Relaxed structures: ZrWC2

One point defect at a time was put into ZrWC2: C vacancy; Zr-on-W antisite; O interstitial. The perfect cell has 28 atoms. Its lattice was held, and the atoms relaxed.

A neutral C vacancy in ZrWC2 (R-3m), 28-atom cell, relaxed in PBEsol (VASP):
{"group": "R3", "cell": {"a": 8.386, "c": 15.572}, "sites": [["C", "3a", 0, 0, 0.7552], ["C", "9b", 0.0473, 0.8085, 0.4217], ["C", "9b", 0.0498, 0.8099, 0.9114], ["C", "9b", 0.1431, 0.4274, 0.2438], ["C", "9b", 0.1435, 0.4312, 0.7579], ["W", "3a", 0, 0, 0.5001], ["W", "9b", 0.048, 0.7961, 0.1624], ["W", "9b", 0.1468, 0.4324, 0.5008], ["Zr", "3a", 0, 0, 0.0014], ["Zr", "9b", 0.0473, 0.8087, 0.6652], ["Zr", "9b", 0.1353, 0.4232, 0.0031]]}

A neutral Zr-on-W antisite in ZrWC2 (R-3m), 28-atom cell, relaxed in PBEsol (VASP):
{"group": "R-3", "cell": {"a": 8.386, "c": 15.572}, "sites": [["C", "6c", 0, 0, 0.2553], ["C", "18f", 0.0476, 0.8101, 0.4111], ["C", "18f", 0.0508, 0.8046, 0.9214], ["W", "18f", 0.0453, 0.8094, 0.6666], ["Zr", "3a", 0, 0, 0], ["Zr", "3b", 0, 0, 0.5], ["Zr", "18f", 0.0494, 0.8111, 0.1659]]}

A neutral O interstitial in ZrWC2 (R-3m), 28-atom cell, relaxed in PBEsol (VASP):
{"group": "R3", "cell": {"a": 8.386, "c": 15.572}, "sites": [["C", "3a", 0, 0, 0.0884], ["C", "3a", 0, 0, 0.6133], ["C", "9b", 0.0484, 0.8122, 0.7693], ["C", "9b", 0.0526, 0.7889, 0.2845], ["C", "9b", 0.1404, 0.4274, 0.6124], ["C", "9b", 0.145, 0.4319, 0.101], ["O", "3a", 0, 0, 0.2327], ["W", "3a", 0, 0, 0.3597], ["W", "9b", 0.0465, 0.8067, 0.024], ["W", "9b", 0.1419, 0.4327, 0.3575], ["Zr", "3a", 0, 0, 0.859], ["Zr", "9b", 0.0484, 0.8099, 0.5231], ["Zr", "9b", 0.1361, 0.4217, 0.8548]]}
